Computed properties of Mo2PtCu (Pmm2)

This crystal was derived from Mo2PtAg (Pmm2; itself made from MoPt by substitution) by replacing Ag by Cu.

Structure relaxed by r2SCAN in our DFT code. Relaxed separately: PBEsol (our DFT code).

Computing times, on virtual CPUs of a shared AMD EPYC server
Method | k-points | One run
r2SCAN (our DFT code) | 14×9×8 | 67 s on 1 CPU
PBEsol (our DFT code) | 14×9×8 | 45 s on 1 CPU
LAK (VASP) | 14×9×8 | not given
HSE06 (our DFT code) | 11×7×7 | 48 s on 4 CPUs
HSE12s (our DFT code) | 11×7×7 | 50 s on 4 CPUs
PBEsol+DMFT (w2dynamics) | 18×10×10 | not given
One run is the wall time to compute the 4-atom cell from scratch, at fixed geometry with those k-points, plus any analysis of its bands, orbitals and charges, which differs between methods. DMFT's k-points and times are for primitive cells, which can have fewer atoms, and one run covers its bands and all the iterations of its loop.

The plasma energy is the unscreened one, from the bands' slopes on the Fermi surface, which was sampled on a fine grid of its own, and not on the k-mesh. It is not the plasmon's energy, which is shifted by transitions between bands. Among metals that have been measured, Drude fits to optical data mostly come within 10% of such values for simple and noble metals. They are up to about 40% lower for transition metals and their compounds, and lower still for strongly correlated ones. The mean over directions is a root mean square. Spin-orbit coupling can matter with Pt: in tests on metals with 5d elements, it lowered the plasma energy by 5% typically and 17% at most. The resistivity is only the part that phonons cause in a perfect, ordered crystal, by the Boltzmann equation with harmonic phonons and no thermal expansion. In tests, half of 74 compounds measured 1.1 to 2 times r2SCAN's value, or 1.2 to 2.1 times PBEsol's, in part from their defects. A quarter measured more, carbides often several times as much, and a few about a third less than was computed. Spin-orbit coupling is left out, and can matter with Pt: in tests with Ta, W, Re, Ir and Pt, leaving it out put the resistivity 4 to 36% low. The mean over directions is the inverse of the mean conductivity, and is near a polycrystal's value.

The crystal is orthorhombic (Pmm2). Its primitive cell in extended XYZ format, in Å:
4
Lattice="2.6885 0 0 0 4.408 0 0 0 4.8777" pbc="T T T"
Mo 0 0 4.095
Mo 0 2.204 0.738
Cu 1.344 2.204 3.199
Pt 1.344 0 1.723

Property | Method and value
Formation energy (eV/atom) | r2SCAN gives −0.065, PBEsol gives −0.075
Volume per atom (Å³) | r2SCAN gives 14.45, PBEsol gives 14.21
Resistivity from phonons at 300 K (mean over directions), in μΩ cm | r2SCAN gives 21.3, PBEsol gives 21.4
Drude plasma energy (mean over directions), in eV | r2SCAN gives 4.80, PBEsol gives 4.59

It has no band gap in r2SCAN, and the states at the Fermi level are mainly Mo d. It has none in HSE06 or HSE12s either. Dynamical mean-field theory (PBEsol+DMFT in w2dynamics; U = 3.2 eV and J = 0.53 eV on Mo d) describes the paramagnet at 600 K. Such results depend on U and J. The paramagnet is a Fermi liquid. It has a mass enhancement of 1.1 and no large unscreened d moment.

At 0 K, r2SCAN finds no imaginary vibration in a supercell of 120 atoms, though the machine-learned potential SevenNet-0 finds it unstable against strain.